Relaxed structures: SnS2

In SnS2, one Sn atom in 8 was replaced by Li or Pt. All runs used one cell of 24 atoms, in which the atoms and the lattice relaxed.

SnS2 (P63mc), relaxed in vdW-DF (SIESTA):
{"group": "P6_3mc", "cell": {"a": 3.8, "c": 12.361}, "sites": [["S", "2a", 0, 0, 0.1222], ["S", "2b", "1/3", "2/3", 0.3779], ["Sn", "2b", "1/3", "2/3", 0.9999]]}

Li substituting for Sn in SnS2 (P63mc), 1 in 8, spin-polarized, relaxed in r2SCAN+rVV10 (our DFT code):
{"group": "P3m1", "cell": {"a": 7.339, "c": 11.551}, "sites": [["Li", "1a", 0, 0, 0.9995], ["S", "1a", 0, 0, 0.6281], ["S", "1b", "1/3", "2/3", 0.3751], ["S", "1b", "1/3", "2/3", 0.8708], ["S", "1c", "2/3", "1/3", 0.1265], ["S", "3d", 0.167, 0.3341, 0.1202], ["S", "3d", 0.3325, 0.1663, 0.3746], ["S", "3d", 0.3348, 0.1674, 0.8768], ["S", "3d", 0.5006, 0.0012, 0.6278], ["Sn", "1c", "2/3", "1/3", 0.5004], ["Sn", "3d", 0.0001, 0.5, 0.9989], ["Sn", "3d", 0.1662, 0.3324, 0.5017]]}

Li substituting for Sn in SnS2 (P63mc), 1 in 8, spin-polarized, relaxed in rVV10 (our DFT code):
{"group": "P3m1", "cell": {"a": 7.522, "c": 11.178}, "sites": [["Li", "1a", 0, 0, 0.9997], ["S", "1a", 0, 0, 0.6347], ["S", "1b", "1/3", "2/3", 0.3688], ["S", "1b", "1/3", "2/3", 0.8645], ["S", "1c", "2/3", "1/3", 0.1318], ["S", "3d", 0.1657, 0.3313, 0.1232], ["S", "3d", 0.3324, 0.1662, 0.3686], ["S", "3d", 0.3332, 0.1666, 0.872], ["S", "3d", 0.501, 0.002, 0.6348], ["Sn", "1c", "2/3", "1/3", 0.501], ["Sn", "3d", 0.0001, 0.5001, 0.999], ["Sn", "3d", 0.1661, 0.3322, 0.5023]]}

Li substituting for Sn in SnS2 (P63mc), 1 in 8, spin-polarized, relaxed in vdW-DF (SIESTA):
{"group": "P3m1", "cell": {"a": 7.63, "c": 11.836}, "sites": [["Li", "1a", 0, 0, 0.9989], ["S", "1a", 0, 0, 0.6292], ["S", "1b", "1/3", "2/3", 0.3746], ["S", "1b", "1/3", "2/3", 0.8699], ["S", "1c", "2/3", "1/3", 0.1266], ["S", "3d", 0.1662, 0.3323, 0.1189], ["S", "3d", 0.3325, 0.1663, 0.3742], ["S", "3d", 0.3335, 0.1668, 0.8771], ["S", "3d", 0.5007, 0.0014, 0.6289], ["Sn", "1c", "2/3", "1/3", 0.501], ["Sn", "3d", 0.0001, 0.5, 0.9987], ["Sn", "3d", 0.1662, 0.3323, 0.5021]]}

Pt substituting for Sn in SnS2 (P63mc), 1 in 8, relaxed in r2SCAN+rVV10 (our DFT code) (doubtful):
{"group": "P3m1", "cell": {"a": 7.289, "c": 11.822}, "sites": [["Pt", "1a", 0, 0, 0.0002], ["S", "1a", 0, 0, 0.6246], ["S", "1b", "1/3", "2/3", 0.3753], ["S", "1b", "1/3", "2/3", 0.8751], ["S", "1c", "2/3", "1/3", 0.1246], ["S", "3d", 0.1565, 0.3131, 0.1162], ["S", "3d", 0.3123, 0.1561, 0.8836], ["S", "3d", 0.3329, 0.1665, 0.3758], ["S", "3d", 0.5002, 0.0005, 0.6244], ["Sn", "1c", "2/3", "1/3", 0.4995], ["Sn", "3d", 0.0001, 0.5, 0.9999], ["Sn", "3d", 0.1663, 0.3326, 0.5003]]}

Pt substituting for Sn in SnS2 (P63mc), 1 in 8, relaxed in rVV10 (our DFT code):
{"group": "P3m1", "cell": {"a": 7.446, "c": 11.585}, "sites": [["Pt", "1a", 0, 0, 0.0006], ["S", "1a", 0, 0, 0.6292], ["S", "1b", "1/3", "2/3", 0.3704], ["S", "1b", "1/3", "2/3", 0.8702], ["S", "1c", "2/3", "1/3", 0.1291], ["S", "3d", 0.1562, 0.3125, 0.1205], ["S", "3d", 0.3111, 0.1555, 0.8796], ["S", "3d", 0.3328, 0.1664, 0.3709], ["S", "3d", 0.5004, 0.0007, 0.629], ["Sn", "1c", "2/3", "1/3", 0.4994], ["Sn", "3d", 0.0002, 0.5001, 0.9999], ["Sn", "3d", 0.1662, 0.3324, 0.5003]]}

Pt substituting for Sn in SnS2 (P63mc), 1 in 8, relaxed in vdW-DF (SIESTA):
{"group": "P3m1", "cell": {"a": 7.552, "c": 12.218}, "sites": [["Pt", "1a", 0, 0, 0], ["S", "1a", 0, 0, 0.6244], ["S", "1b", "1/3", "2/3", 0.3757], ["S", "1b", "1/3", "2/3", 0.8755], ["S", "1c", "2/3", "1/3", 0.124], ["S", "3d", 0.1549, 0.3099, 0.1153], ["S", "3d", 0.3097, 0.1548, 0.8844], ["S", "3d", 0.3331, 0.1665, 0.376], ["S", "3d", 0.5002, 0.0004, 0.6243], ["Sn", "1c", "2/3", "1/3", 0.4998], ["Sn", "3d", 0.0001, 0.5, 0.9999], ["Sn", "3d", 0.1663, 0.3327, 0.5004]]}
